Relaxed structures: TiCrAlC

Hydrostatic pressure was applied to TiCrAlC. The atoms and the lattice relaxed at each pressure.

TiCrAlC (P3m1), at 2 GPa, relaxed in PBEsol (GPAW):
{"group": "P3m1", "cell": {"a": 2.909, "c": 26.124}, "sites": [["Al", "1b", "1/3", "2/3", 0.3728], ["Al", "1b", "1/3", "2/3", 0.8728], ["Al", "1c", "2/3", "1/3", 0.123], ["Al", "1c", "2/3", "1/3", 0.6227], ["C", "1a", 0, 0, 0.2558], ["C", "1a", 0, 0, 0.506], ["C", "1a", 0, 0, 0.7558], ["C", "1a", 0, 0, 0.9903], ["Cr", "1b", "1/3", "2/3", 0.5446], ["Cr", "1c", "2/3", "1/3", 0.2945], ["Cr", "1c", "2/3", "1/3", 0.7943], ["Cr", "1c", "2/3", "1/3", 0.9516], ["Ti", "1b", "1/3", "2/3", 0.0362], ["Ti", "1b", "1/3", "2/3", 0.21], ["Ti", "1b", "1/3", "2/3", 0.7097], ["Ti", "1c", "2/3", "1/3", 0.4599]]}

TiCrAlC (P3m1), at 4 GPa, relaxed in PBEsol (GPAW):
{"group": "P3m1", "cell": {"a": 2.898, "c": 26.028}, "sites": [["Al", "1b", "1/3", "2/3", 0.3729], ["Al", "1b", "1/3", "2/3", 0.8728], ["Al", "1c", "2/3", "1/3", 0.123], ["Al", "1c", "2/3", "1/3", 0.6228], ["C", "1a", 0, 0, 0.2558], ["C", "1a", 0, 0, 0.506], ["C", "1a", 0, 0, 0.7558], ["C", "1a", 0, 0, 0.9903], ["Cr", "1b", "1/3", "2/3", 0.5447], ["Cr", "1c", "2/3", "1/3", 0.2947], ["Cr", "1c", "2/3", "1/3", 0.7945], ["Cr", "1c", "2/3", "1/3", 0.9514], ["Ti", "1b", "1/3", "2/3", 0.0364], ["Ti", "1b", "1/3", "2/3", 0.2097], ["Ti", "1b", "1/3", "2/3", 0.7095], ["Ti", "1c", "2/3", "1/3", 0.4597]]}

TiCrAlC (P3m1), at 6 GPa, relaxed in PBEsol (GPAW):
{"group": "P3m1", "cell": {"a": 2.888, "c": 25.939}, "sites": [["Al", "1b", "1/3", "2/3", 0.3729], ["Al", "1b", "1/3", "2/3", 0.8728], ["Al", "1c", "2/3", "1/3", 0.123], ["Al", "1c", "2/3", "1/3", 0.6228], ["C", "1a", 0, 0, 0.2558], ["C", "1a", 0, 0, 0.506], ["C", "1a", 0, 0, 0.7558], ["C", "1a", 0, 0, 0.9903], ["Cr", "1b", "1/3", "2/3", 0.5449], ["Cr", "1c", "2/3", "1/3", 0.2948], ["Cr", "1c", "2/3", "1/3", 0.7946], ["Cr", "1c", "2/3", "1/3", 0.9513], ["Ti", "1b", "1/3", "2/3", 0.0366], ["Ti", "1b", "1/3", "2/3", 0.2096], ["Ti", "1b", "1/3", "2/3", 0.7093], ["Ti", "1c", "2/3", "1/3", 0.4595]]}
